Relaxed structures: CaCoSb2

Films of CaCoSb2 were cut with (100) or (101) faces. Each has the bulk's composition, and bare surfaces. Indices refer to the conventional cell of the ordered crystal (P4/nmm). The in-plane lattice was held at the bulk's, and all atoms relaxed.

The (100) surface of CaCoSb2 (P4/nmm), 8.5 Å film, spin-polarized, relaxed in r2SCAN:
16
Lattice="4.3306 0 0 0 10.0051 0 0 0 19.3915" pbc="T T F"
Sb 2.165 9.044 6.136
Sb 0 4.926 6.319
Ca 2.165 2.297 6.522
Co 0 9.872 7.107
Sb 2.165 4.862 8.283
Ca 0 7.366 8.38
Co 2.165 0.058 8.556
Sb 0 1.601 8.849
Sb 2.165 8.404 10.543
Co 0 9.947 10.836
Ca 2.165 2.639 11.011
Sb 0 5.143 11.109
Co 2.165 0.133 12.284
Ca 0 7.708 12.87
Sb 2.165 5.079 13.072
Sb 0 0.961 13.256

The (100) surface of CaCoSb2 (P4/nmm), 8.5 Å film, spin-polarized, relaxed in PBEsol:
16
Lattice="4.2613 0 0 0 9.8188 0 0 0 19.3915" pbc="T T F"
Sb 2.131 8.846 6.38
Ca 2.131 2.173 6.465
Sb 0 4.771 6.475
Co 0 0.041 6.992
Ca 0 7.341 8.343
Sb 2.131 4.717 8.444
Co 2.131 0.11 8.688
Sb 0 1.509 8.874
Sb 2.131 8.31 10.518
Co 0 9.709 10.703
Sb 0 5.102 10.947
Ca 2.131 2.478 11.049
Co 2.131 9.778 12.399
Sb 2.131 5.048 12.916
Ca 0 7.646 12.927
Sb 0 0.973 13.012

The (101) surface of CaCoSb2 (P4/nmm), 7.8 Å film, spin-polarized, relaxed in r2SCAN:
16
Lattice="10.9021 0 0 0 4.3306 0 0 0 19.9062" pbc="T T F"
Sb 9.239 0 6.594
Sb 4.101 0 6.662
Ca 6.732 2.165 7.464
Co 9.551 2.165 7.954
Ca 1.245 0 8.103
Sb 3.74 2.165 8.573
Co 9.206 0 9.277
Sb 6.685 0 9.818
Sb 10.804 2.165 10.088
Co 8.283 2.165 10.63
Sb 2.847 0 11.334
Ca 5.342 2.165 11.803
Co 7.938 0 11.953
Ca 10.757 0 12.442
Sb 2.485 2.165 13.244
Sb 8.25 2.165 13.312

The (101) surface of CaCoSb2 (P4/nmm), 7.8 Å film, spin-polarized, relaxed in PBEsol:
16
Lattice="10.7036 0 0 0 4.2613 0 0 0 19.9062" pbc="T T F"
Sb 9.136 0 6.546
Sb 4.363 0 6.937
Co 9.754 2.131 7.518
Ca 6.918 2.131 7.689
Ca 1.31 0 7.951
Sb 3.815 2.131 8.814
Co 9.106 0 9.097
Sb 10.311 2.131 9.835
Sb 6.859 0 10.071
Co 8.064 2.131 10.81
Sb 2.652 0 11.092
Ca 5.157 2.131 11.955
Ca 10.252 0 12.217
Co 7.416 0 12.388
Sb 2.104 2.131 12.969
Sb 8.034 2.131 13.36
